Relaxed structures: Al2SiO5

In Al2SiO5, one Al atom in 16 (4-fold site) was replaced by Ag, Te or Bi. All runs used one cell of 64 atoms, in which the atoms and the lattice relaxed.

Al2SiO5 (Pnma), relaxed in HISS:
{"group": "Pnma", "cell": {"a": 7.65, "b": 5.744, "c": 7.468}, "sites": [["Al", "4a", 0, 0, 0], ["Al", "4c", 0.1548, 0.25, 0.3574], ["O", "4c", 0.0009, 0.25, 0.522], ["O", "4c", 0.0662, 0.25, 0.143], ["O", "4c", 0.0901, 0.75, 0.1409], ["O", "8d", 0.2235, 0.0144, 0.875], ["Si", "4c", 0.1597, 0.75, 0.3469]]}
